Relaxed structures: SrCuIn3

In SrCuIn3, one Cu atom in 5 was replaced by Fe, Zn or Ag. All runs used one cell of 25 atoms, in which the atoms and the lattice relaxed.

SrCuIn3 (I4mm), relaxed in PBEsol:
{"group": "I4mm", "cell": {"a": 4.518, "c": 11.84}, "sites": [["Cu", "2a", 0, 0, 0.6148], ["In", "2a", 0, 0, 0.399], ["In", "4b", 0, 0.5, 0.2331], ["Sr", "2a", 0, 0, 0.0002]]}

SrCuIn3 (I4mm), relaxed in r2SCAN:
{"group": "I4mm", "cell": {"a": 4.564, "c": 11.928}, "sites": [["Cu", "2a", 0, 0, 0.615], ["In", "2a", 0, 0, 0.3985], ["In", "4b", 0, 0.5, 0.2334], ["Sr", "2a", 0, 0, 0.0001]]}

SrCuIn3 (I4mm), relaxed in HSE06:
{"group": "I4mm", "cell": {"a": 4.55, "c": 12.187}, "sites": [["Cu", "2a", 0, 0, 0.6118], ["In", "2a", 0, 0, 0.3976], ["In", "4b", 0, 0.5, 0.2343], ["Sr", "2a", 0, 0, 0.0023]]}

Fe substituting for Cu in SrCuIn3 (I4mm), 1 in 5, spin-polarized, relaxed in PBEsol:
{"group": "I4", "cell": {"a": 10.229, "c": 11.605}, "sites": [["Cu", "8c", 0.0958, 0.7026, 0.517], ["Fe", "2a", 0, 0, 0.0266], ["In", "2a", 0, 0, 0.8069], ["In", "4b", 0, 0.5, 0.1314], ["In", "8c", 0.0996, 0.6989, 0.2979], ["In", "8c", 0.1009, 0.1972, 0.6344], ["In", "8c", 0.1013, 0.2031, 0.1305], ["Sr", "2a", 0, 0, 0.395], ["Sr", "8c", 0.1014, 0.6995, 0.8977]]}

Fe substituting for Cu in SrCuIn3 (I4mm), 1 in 5, spin-polarized, relaxed in r2SCAN (doubtful):
{"group": "I4", "cell": {"a": 10.381, "c": 11.657}, "sites": [["Cu", "8c", 0.0941, 0.7026, 0.5171], ["Fe", "2a", 0, 0, 0.0316], ["In", "2a", 0, 0, 0.8035], ["In", "4b", 0, 0.5, 0.1313], ["In", "8c", 0.1003, 0.6986, 0.297], ["In", "8c", 0.1008, 0.1968, 0.6336], ["In", "8c", 0.1041, 0.2082, 0.1329], ["Sr", "2a", 0, 0, 0.391], ["Sr", "8c", 0.1016, 0.698, 0.8975]]}

Fe substituting for Cu in SrCuIn3 (I4mm), 1 in 5, spin-polarized, relaxed in HSE06 (doubtful):
{"group": "I4", "cell": {"a": 10.25, "c": 12.128}, "sites": [["Cu", "8c", 0.0962, 0.7015, 0.5116], ["Fe", "2a", 0, 0, 0.0198], ["In", "2a", 0, 0, 0.7963], ["In", "4b", 0, 0.5, 0.1333], ["In", "8c", 0.1003, 0.698, 0.2971], ["In", "8c", 0.1011, 0.199, 0.6341], ["In", "8c", 0.1028, 0.2059, 0.1362], ["Sr", "2a", 0, 0, 0.3974], ["Sr", "8c", 0.1019, 0.6984, 0.9014]]}

Zn substituting for Cu in SrCuIn3 (I4mm), 1 in 5, relaxed in PBEsol:
{"group": "I4", "cell": {"a": 10.107, "c": 11.916}, "sites": [["Cu", "8c", 0.1007, 0.6993, 0.514], ["In", "2a", 0, 0, 0.7918], ["In", "4b", 0, 0.5, 0.1332], ["In", "8c", 0.0997, 0.2012, 0.631], ["In", "8c", 0.1008, 0.6987, 0.2997], ["In", "8c", 0.1016, 0.2035, 0.1377], ["Sr", "2a", 0, 0, 0.3993], ["Sr", "8c", 0.1001, 0.6993, 0.9009], ["Zn", "2a", 0, 0, 0.0108]]}

Zn substituting for Cu in SrCuIn3 (I4mm), 1 in 5, relaxed in r2SCAN:
{"group": "I4", "cell": {"a": 10.201, "c": 12.021}, "sites": [["Cu", "8c", 0.1002, 0.6995, 0.5139], ["In", "2a", 0, 0, 0.7915], ["In", "4b", 0, 0.5, 0.1334], ["In", "8c", 0.0998, 0.2011, 0.6315], ["In", "8c", 0.1007, 0.6989, 0.2991], ["In", "8c", 0.1019, 0.2039, 0.1377], ["Sr", "2a", 0, 0, 0.3994], ["Sr", "8c", 0.1001, 0.6992, 0.9009], ["Zn", "2a", 0, 0, 0.0111]]}

Zn substituting for Cu in SrCuIn3 (I4mm), 1 in 5, relaxed in HSE06:
{"group": "I4", "cell": {"a": 10.19, "c": 12.215}, "sites": [["Cu", "8c", 0.1001, 0.6997, 0.5114], ["In", "2a", 0, 0, 0.7916], ["In", "4b", 0, 0.5, 0.1344], ["In", "8c", 0.0996, 0.2009, 0.6326], ["In", "8c", 0.101, 0.6987, 0.2979], ["In", "8c", 0.102, 0.2041, 0.1385], ["Sr", "2a", 0, 0, 0.4004], ["Sr", "8c", 0.1003, 0.6987, 0.9024], ["Zn", "2a", 0, 0, 0.0098]]}

Ag substituting for Cu in SrCuIn3 (I4mm), 1 in 5, relaxed in PBEsol:
{"group": "I4", "cell": {"a": 10.123, "c": 11.965}, "sites": [["Ag", "2a", 0, 0, 0.0123], ["Cu", "8c", 0.1, 0.6991, 0.5136], ["In", "2a", 0, 0, 0.7881], ["In", "4b", 0, 0.5, 0.1323], ["In", "8c", 0.1004, 0.2019, 0.63], ["In", "8c", 0.1005, 0.6977, 0.3], ["In", "8c", 0.1031, 0.206, 0.1397], ["Sr", "2a", 0, 0, 0.3991], ["Sr", "8c", 0.1006, 0.701, 0.9011]]}

Ag substituting for Cu in SrCuIn3 (I4mm), 1 in 5, relaxed in r2SCAN:
{"group": "I4", "cell": {"a": 10.229, "c": 12.046}, "sites": [["Ag", "2a", 0, 0, 0.0126], ["Cu", "8c", 0.0994, 0.6989, 0.5138], ["In", "2a", 0, 0, 0.7873], ["In", "4b", 0, 0.5, 0.1332], ["In", "8c", 0.1006, 0.6986, 0.2994], ["In", "8c", 0.1007, 0.2019, 0.6303], ["In", "8c", 0.1033, 0.2066, 0.1396], ["Sr", "2a", 0, 0, 0.3992], ["Sr", "8c", 0.1003, 0.7006, 0.9009]]}

Ag substituting for Cu in SrCuIn3 (I4mm), 1 in 5, relaxed in HSE06:
{"group": "I4", "cell": {"a": 10.198, "c": 12.293}, "sites": [["Ag", "2a", 0, 0, 0.0098], ["Cu", "8c", 0.1, 0.6991, 0.5108], ["In", "2a", 0, 0, 0.7878], ["In", "4b", 0, 0.5, 0.1338], ["In", "8c", 0.1004, 0.2019, 0.6317], ["In", "8c", 0.1005, 0.6981, 0.2984], ["In", "8c", 0.1029, 0.2057, 0.1401], ["Sr", "2a", 0, 0, 0.4013], ["Sr", "8c", 0.1007, 0.7005, 0.9027]]}
